Relaxed structures: ScInN2

One point defect at a time was put into ScInN2: Sc vacancy (site 1 of 3); In vacancy (site 3 of 3). The perfect cell has 24 atoms. Its lattice was held, and the atoms relaxed.

A neutral Sc vacancy (site 1 of 3) in ScInN2 (Pmm2), 24-atom cell, spin-polarized, relaxed in PBEsol (VASP):
23
Lattice="-3.2377 4.5857 0 -3.2377 -4.5857 0 3.2377 0 9.624" pbc="T T T"
N -3.126 -2.293 0.118
N -3.349 2.293 0.118
Sc -1.619 2.293 1.465
Sc -1.619 -2.293 1.643
N -4.856 -0.022 1.707
N -1.619 0.022 1.707
N -3.248 -2.293 3.115
N -3.227 2.293 3.115
Sc -3.238 0 3.192
Sc 0 0 3.192
In -1.619 2.293 4.696
N -1.619 -4.554 4.766
N -1.619 -0.032 4.766
In -1.619 -2.293 4.87
N 0.11 -2.293 6.325
N -0.11 2.293 6.325
In -3.238 0 6.477
In 0 0 6.477
N 1.619 -0.149 8.04
N -1.619 0.149 8.04
Sc -1.619 2.293 8.074
In -3.238 0 9.618
In 0 0 9.618

A neutral In vacancy (site 3 of 3) in ScInN2 (Pmm2), 24-atom cell, relaxed in PBEsol (VASP):
23
Lattice="-3.2377 4.5857 0 -3.2377 -4.5857 0 3.2377 0 9.624" pbc="T T T"
N -3.237 -2.293 0.007
In -3.238 0 0.048
In 0 0 0.048
N -3.239 2.293 0.007
Sc -1.619 2.293 1.56
Sc -1.619 -2.293 1.709
N -4.856 0.012 1.687
N -1.619 -0.012 1.687
N -3.293 -2.293 2.996
N -3.182 2.293 2.996
Sc -3.238 0 3.241
Sc 0 0 3.241
N -1.619 0.137 4.754
In -1.619 2.293 4.755
N -1.619 4.449 4.754
In -3.238 0 6.345
In 0 0 6.345
N 0.068 -2.293 6.602
N -0.068 2.293 6.602
Sc -1.619 -2.293 7.916
N -1.619 -0.015 8.046
N 1.619 0.015 8.046
Sc -1.619 2.293 8.072
